Relaxed structures: C4H8N2O3

In C4H8N2O3 at 3 GPa, every O atom was replaced by S or Se. Each began in the structure of C4H8N2O3, and the atoms and the lattice relaxed at 3 GPa within its symmetry.

C4H8N2O3 (P21), at 3 GPa, relaxed in r2SCAN+D4 (our DFT code):
{"group": "P2_1", "cell": {"a": 4.926, "b": 6.232, "c": 7.895, "beta": 94.47}, "sites": [["C", "2a", 0.0671, 0.1711, 0.48], ["C", "2a", 0.1674, 0.2034, 0.3041], ["C", "2a", 0.263, 0.9923, 0.2311], ["C", "2a", 0.3392, 0.0307, 0.0528], ["H", "2a", 0.0003, 0.7677, 0.7781], ["H", "2a", 0.0593, 0.5657, 0.0262], ["H", "2a", 0.0941, 0.8797, 0.2306], ["H", "2a", 0.1691, 0.1138, 0.816], ["H", "2a", 0.3379, 0.4925, 0.385], ["H", "2a", 0.4241, 0.4184, 0.1927], ["H", "2a", 0.4318, 0.793, 0.6304], ["H", "2a", 0.4372, 0.9275, 0.3075], ["N", "2a", 0.1339, 0.07, 0.9381], ["N", "2a", 0.3913, 0.3611, 0.3122], ["O", "2a", 0.1868, 0.6497, 0.5171], ["O", "2a", 0.2381, 0.1649, 0.6046], ["O", "2a", 0.4187, 0.5331, 0.9827]]}

C4H8N2S3 (P21), at 3 GPa, relaxed in HSE06+D3 (VASP):
{"group": "P2_1", "cell": {"a": 5.655, "b": 7.189, "c": 8.294, "beta": 100.29}, "sites": [["C", "2a", 0.0535, 0.183, 0.4666], ["C", "2a", 0.0878, 0.213, 0.2912], ["C", "2a", 0.0972, 0.0201, 0.2156], ["C", "2a", 0.1804, 0.0192, 0.054], ["H", "2a", 0.0648, 0.7919, 0.7737], ["H", "2a", 0.0851, 0.4635, 0.7981], ["H", "2a", 0.1066, 0.6745, 0.0527], ["H", "2a", 0.1074, 0.1249, 0.8221], ["H", "2a", 0.2155, 0.9307, 0.3002], ["H", "2a", 0.2925, 0.4481, 0.3446], ["H", "2a", 0.3364, 0.3508, 0.1689], ["H", "2a", 0.4632, 0.2567, 0.3452], ["N", "2a", 0.0493, 0.1114, 0.9328], ["N", "2a", 0.307, 0.3219, 0.2847], ["S", "2a", 0.2286, 0.656, 0.5067], ["S", "2a", 0.2887, 0.1691, 0.6159], ["S", "2a", 0.4269, 0.8996, 0.0374]]}

C4H8N2S3 (P21), at 3 GPa, relaxed in rVV10 (Quantum ESPRESSO):
{"group": "P2_1", "cell": {"a": 5.689, "b": 7.11, "c": 8.349, "beta": 100.79}, "sites": [["C", "2a", 0.0549, 0.1844, 0.4654], ["C", "2a", 0.0864, 0.2136, 0.2895], ["C", "2a", 0.0952, 0.0167, 0.2133], ["C", "2a", 0.1816, 0.0168, 0.0532], ["H", "2a", 0.0677, 0.794, 0.7764], ["H", "2a", 0.0891, 0.4602, 0.8028], ["H", "2a", 0.1092, 0.6726, 0.0569], ["H", "2a", 0.1106, 0.1255, 0.8188], ["H", "2a", 0.2124, 0.9247, 0.2997], ["H", "2a", 0.2928, 0.4551, 0.3411], ["H", "2a", 0.334, 0.3538, 0.1632], ["H", "2a", 0.4661, 0.2586, 0.3414], ["N", "2a", 0.0499, 0.1098, 0.9299], ["N", "2a", 0.3067, 0.3251, 0.2808], ["S", "2a", 0.2299, 0.657, 0.5083], ["S", "2a", 0.2927, 0.17, 0.618], ["S", "2a", 0.4337, 0.8964, 0.0398]]}

C4H8N2S3 (P21), at 3 GPa, relaxed in r2SCAN+D3(BJ) (our DFT code):
{"group": "P2_1", "cell": {"a": 5.674, "b": 7.099, "c": 8.281, "beta": 100.94}, "sites": [["C", "2a", 0.054, 0.1829, 0.4656], ["C", "2a", 0.0865, 0.2132, 0.2898], ["C", "2a", 0.1003, 0.0171, 0.2152], ["C", "2a", 0.1823, 0.0187, 0.0535], ["H", "2a", 0.0672, 0.7916, 0.7768], ["H", "2a", 0.08, 0.4568, 0.7986], ["H", "2a", 0.1058, 0.1267, 0.8204], ["H", "2a", 0.1085, 0.6731, 0.0535], ["H", "2a", 0.2225, 0.9296, 0.3011], ["H", "2a", 0.2902, 0.4528, 0.3438], ["H", "2a", 0.3309, 0.3542, 0.1664], ["H", "2a", 0.4625, 0.2591, 0.3431], ["N", "2a", 0.0484, 0.1119, 0.9316], ["N", "2a", 0.3049, 0.3249, 0.283], ["S", "2a", 0.2293, 0.6545, 0.5098], ["S", "2a", 0.2907, 0.1669, 0.6177], ["S", "2a", 0.4318, 0.9006, 0.0369]]}

C4H8N2S3 (P21), at 3 GPa, relaxed in r2SCAN+D4 (our DFT code):
{"group": "P2_1", "cell": {"a": 5.678, "b": 7.119, "c": 8.288, "beta": 100.73}, "sites": [["C", "2a", 0.0531, 0.1826, 0.4658], ["C", "2a", 0.0861, 0.2131, 0.2903], ["C", "2a", 0.0993, 0.0177, 0.2152], ["C", "2a", 0.1821, 0.0192, 0.0538], ["H", "2a", 0.0669, 0.7919, 0.7759], ["H", "2a", 0.0811, 0.4581, 0.7988], ["H", "2a", 0.1064, 0.1269, 0.8209], ["H", "2a", 0.1076, 0.6736, 0.0529], ["H", "2a", 0.2203, 0.9298, 0.3008], ["H", "2a", 0.2902, 0.4519, 0.344], ["H", "2a", 0.3317, 0.353, 0.167], ["H", "2a", 0.4617, 0.2583, 0.3436], ["N", "2a", 0.0489, 0.1122, 0.9321], ["N", "2a", 0.3048, 0.3241, 0.2834], ["S", "2a", 0.2302, 0.6547, 0.5091], ["S", "2a", 0.2892, 0.1661, 0.6173], ["S", "2a", 0.4316, 0.9014, 0.0374]]}
